Relaxed structures: Mg2Hg3Zn2Te7

In Mg2Hg3Zn2Te7, every Te atom was replaced by S or Se. Each began in the structure of Mg2Hg3Zn2Te7, and the atoms and the lattice relaxed within its symmetry.

Mg2Hg3Zn2Te7 (R3m), relaxed in HSE06 (VASP):
{"group": "R3m", "cell": {"a": 4.534, "c": 77.946}, "sites": [["Hg", "3a", 0, 0, 0.0697], ["Hg", "3a", 0, 0, 0.7858], ["Hg", "3a", 0, 0, 0.9277], ["Mg", "3a", 0, 0, 0.5016], ["Mg", "3a", 0, 0, 0.6435], ["Te", "3a", 0, 0, 0.0334], ["Te", "3a", 0, 0, 0.1803], ["Te", "3a", 0, 0, 0.3223], ["Te", "3a", 0, 0, 0.4657], ["Te", "3a", 0, 0, 0.6077], ["Te", "3a", 0, 0, 0.7496], ["Te", "3a", 0, 0, 0.8914], ["Zn", "3a", 0, 0, 0.2146], ["Zn", "3a", 0, 0, 0.3566]]}

Mg2Hg3Zn2S7 (R3m), relaxed in PBEsol (VASP):
{"group": "R3m", "cell": {"a": 3.998, "c": 69.155}, "sites": [["Hg", "3a", 0, 0, 0.0728], ["Hg", "3a", 0, 0, 0.2138], ["Hg", "3a", 0, 0, 0.9315], ["Mg", "3a", 0, 0, 0.3562], ["Mg", "3a", 0, 0, 0.4973], ["S", "3a", 0, 0, 0.1092], ["S", "3a", 0, 0, 0.2501], ["S", "3a", 0, 0, 0.3914], ["S", "3a", 0, 0, 0.5326], ["S", "3a", 0, 0, 0.678], ["S", "3a", 0, 0, 0.8192], ["S", "3a", 0, 0, 0.968], ["Zn", "3a", 0, 0, 0.6444], ["Zn", "3a", 0, 0, 0.7856]]}

Mg2Hg3Zn2S7 (R3m), relaxed in r2SCAN (VASP):
{"group": "R3m", "cell": {"a": 4.013, "c": 69.68}, "sites": [["Hg", "3a", 0, 0, 0.0728], ["Hg", "3a", 0, 0, 0.2138], ["Hg", "3a", 0, 0, 0.9317], ["Mg", "3a", 0, 0, 0.3562], ["Mg", "3a", 0, 0, 0.4972], ["S", "3a", 0, 0, 0.1092], ["S", "3a", 0, 0, 0.25], ["S", "3a", 0, 0, 0.3911], ["S", "3a", 0, 0, 0.5321], ["S", "3a", 0, 0, 0.6782], ["S", "3a", 0, 0, 0.8191], ["S", "3a", 0, 0, 0.9682], ["Zn", "3a", 0, 0, 0.6447], ["Zn", "3a", 0, 0, 0.7857]]}

Mg2Hg3Zn2Se7 (R3m), relaxed in PBEsol (VASP):
{"group": "R3m", "cell": {"a": 4.195, "c": 72.352}, "sites": [["Hg", "3a", 0, 0, 0.0688], ["Hg", "3a", 0, 0, 0.7861], ["Hg", "3a", 0, 0, 0.9274], ["Mg", "3a", 0, 0, 0.5024], ["Mg", "3a", 0, 0, 0.6438], ["Se", "3a", 0, 0, 0.0323], ["Se", "3a", 0, 0, 0.1807], ["Se", "3a", 0, 0, 0.3221], ["Se", "3a", 0, 0, 0.4669], ["Se", "3a", 0, 0, 0.6083], ["Se", "3a", 0, 0, 0.7498], ["Se", "3a", 0, 0, 0.8909], ["Zn", "3a", 0, 0, 0.2146], ["Zn", "3a", 0, 0, 0.3559]]}

Mg2Hg3Zn2Se7 (R3m), relaxed in r2SCAN (VASP):
{"group": "R3m", "cell": {"a": 4.211, "c": 72.827}, "sites": [["Hg", "3a", 0, 0, 0.0727], ["Hg", "3a", 0, 0, 0.2138], ["Hg", "3a", 0, 0, 0.9313], ["Mg", "3a", 0, 0, 0.3562], ["Mg", "3a", 0, 0, 0.4975], ["Se", "3a", 0, 0, 0.1091], ["Se", "3a", 0, 0, 0.2501], ["Se", "3a", 0, 0, 0.3914], ["Se", "3a", 0, 0, 0.5327], ["Se", "3a", 0, 0, 0.6781], ["Se", "3a", 0, 0, 0.8194], ["Se", "3a", 0, 0, 0.9678], ["Zn", "3a", 0, 0, 0.6443], ["Zn", "3a", 0, 0, 0.7856]]}
